Relaxed structures: Co2Ni2SiGe

In Co2Ni2SiGe, every Si atom was replaced by Sn or Pb. Each began in the structure of Co2Ni2SiGe, and the atoms and the lattice relaxed within its symmetry.

Co2Ni2SiGe (P3m1), spin-polarized, unstable to distortion according to a learned potential, relaxed in PBEsol (VASP):
{"group": "P3m1", "cell": {"a": 3.904, "c": 4.93}, "sites": [["Co", "1a", 0, 0, 0.2684], ["Co", "1b", "1/3", "2/3", 0.9959], ["Ge", "1c", "2/3", "1/3", 0.2285], ["Ni", "1b", "1/3", "2/3", 0.5033], ["Ni", "1c", "2/3", "1/3", 0.7318], ["Si", "1a", 0, 0, 0.772]]}
